Relaxed structures: MnNiO2

Films of MnNiO2 with (110) faces were cut to different thicknesses. Each has the bulk's composition, and bare surfaces. Indices refer to the conventional cell of the ordered crystal (P4/mmm). On the cubic axes of the simpler crystal in which Mn and Ni aren't told apart, (110) is of the type {100}. The in-plane lattice was held at the bulk's, and all atoms relaxed.

MnNiO2 (P4/mmm), spin-polarized, not the ground state, relaxed in PBE (VASP):
{"group": "P4/mmm", "cell": {"a": 3.079, "c": 4.22}, "sites": [["Mn", "1d", 0.5, 0.5, 0.5], ["Ni", "1a", 0, 0, 0], ["O", "1b", 0, 0, 0.5], ["O", "1c", 0.5, 0.5, 0]]}

The (110) surface of MnNiO2 (P4/mmm), 4.4 Å film, spin-polarized, not the ground state, relaxed in PBE (VASP):
8
Lattice="4.2196 0 0 0 4.3537 0 0 0 15.1769" pbc="T T F"
O 0 0 6.446
Mn 2.11 0 6.473
O 2.11 2.177 6.511
Ni 0 2.177 6.611
Ni 0 0 8.566
O 2.11 0 8.666
O 0 2.177 8.731
Mn 2.11 2.177 8.704

The (110) surface of MnNiO2 (P4/mmm), 6.5 Å film, spin-polarized, not the ground state, relaxed in PBE (VASP):
12
Lattice="4.2196 0 0 0 4.3537 0 0 0 17.3538" pbc="T T F"
O 0 0 6.496
Mn 2.11 0 6.481
Ni 0 2.177 6.511
O 2.11 2.177 6.621
Ni 0 0 8.677
O 2.11 0 8.677
O 0 2.177 8.677
Mn 2.11 2.177 8.677
O 2.11 2.177 10.733
Ni 0 2.177 10.842
O 0 0 10.858
Mn 2.11 0 10.873

The (110) surface of MnNiO2 (P4/mmm), 8.7 Å film, spin-polarized, not the ground state, relaxed in PBE (VASP):
16
Lattice="4.2196 0 0 0 4.3537 0 0 0 19.5306" pbc="T T F"
O 0 0 6.482
Mn 2.11 0 6.493
Ni 0 2.177 6.502
O 2.11 2.177 6.63
Ni 0 0 8.623
O 2.11 0 8.745
Mn 2.11 2.177 8.681
O 0 2.177 8.758
O 0 0 10.773
Mn 2.11 0 10.85
O 2.11 2.177 10.785
Ni 0 2.177 10.907
O 2.11 0 12.901
Ni 0 0 13.028
O 0 2.177 13.049
Mn 2.11 2.177 13.038
